Relaxed structures: TaS2

Biaxial strain was applied to a sheet of TaS2 in its plane. Positive strain is tensile. Only the atoms relaxed in the strained cells.

A sheet of TaS2, -2.4% biaxial strain in its plane, relaxed in PBEsol (VASP):
3
Lattice="3.218 0 0 -1.609 2.7868 0 0 0 16.1324" pbc="T T F"
S 1.609 0.929 6.482
Ta 0 0 8.066
S 1.609 0.929 9.651

A sheet of TaS2, -1.2% biaxial strain in its plane, relaxed in PBEsol (VASP):
3
Lattice="3.2575 0 0 -1.6288 2.8211 0 0 0 16.1324" pbc="T T F"
S 1.629 0.94 6.495
Ta 0 0 8.066
S 1.629 0.94 9.638

A sheet of TaS2, +1.2% biaxial strain in its plane, relaxed in PBEsol (VASP):
3
Lattice="3.3366 0 0 -1.6683 2.8896 0 0 0 16.1324" pbc="T T F"
S 1.668 0.963 6.52
Ta 0 0 8.066
S 1.668 0.963 9.612

A sheet of TaS2, +2.4% biaxial strain in its plane, relaxed in PBEsol (VASP):
3
Lattice="3.3762 0 0 -1.6881 2.9239 0 0 0 16.1324" pbc="T T F"
S 1.688 0.975 6.533
Ta 0 0 8.066
S 1.688 0.975 9.6
